Relaxed structures: In3AlN4

Biaxial strain was applied to In3AlN4 in the (0001) plane. Positive strain is tensile. Indices refer to the conventional cell of the ordered crystal (R3m). The atoms and the rest of the lattice relaxed, so that the only stress is the imposed one.

In3AlN4 (R3m), -0.8% biaxial strain in the (0001) plane, relaxed in PBE (VASP):
{"group": "R3m", "cell": {"a": 3.425, "c": 34.282}, "sites": [["Al", "3a", 0, 0, 0.7489], ["In", "3a", 0, 0, 0.0035], ["In", "3a", 0, 0, 0.2497], ["In", "3a", 0, 0, 0.4956], ["N", "3a", 0, 0, 0.1865], ["N", "3a", 0, 0, 0.4311], ["N", "3a", 0, 0, 0.6942], ["N", "3a", 0, 0, 0.9404]]}

In3AlN4 (R3m), +0.8% biaxial strain in the (0001) plane, relaxed in PBE (VASP):
{"group": "R3m", "cell": {"a": 3.48, "c": 33.981}, "sites": [["Al", "3a", 0, 0, 0.749], ["In", "3a", 0, 0, 0.0039], ["In", "3a", 0, 0, 0.2501], ["In", "3a", 0, 0, 0.4961], ["N", "3a", 0, 0, 0.1862], ["N", "3a", 0, 0, 0.431], ["N", "3a", 0, 0, 0.6937], ["N", "3a", 0, 0, 0.94]]}

In3AlN4 (R3m), +1.6% biaxial strain in the (0001) plane, relaxed in PBE (VASP):
{"group": "R3m", "cell": {"a": 3.508, "c": 33.834}, "sites": [["Al", "3a", 0, 0, 0.749], ["In", "3a", 0, 0, 0.0041], ["In", "3a", 0, 0, 0.2504], ["In", "3a", 0, 0, 0.4963], ["N", "3a", 0, 0, 0.186], ["N", "3a", 0, 0, 0.4309], ["N", "3a", 0, 0, 0.6935], ["N", "3a", 0, 0, 0.9398]]}

In3AlN4 (R3m), +1.6% biaxial strain in the (0001) plane, other dimensions held, relaxed in PBE (VASP):
{"group": "R3m", "cell": {"a": 3.508, "c": 34.131}, "sites": [["Al", "3a", 0, 0, 0.7489], ["In", "3a", 0, 0, 0.004], ["In", "3a", 0, 0, 0.2502], ["In", "3a", 0, 0, 0.4962], ["N", "3a", 0, 0, 0.1861], ["N", "3a", 0, 0, 0.431], ["N", "3a", 0, 0, 0.6936], ["N", "3a", 0, 0, 0.9399]]}
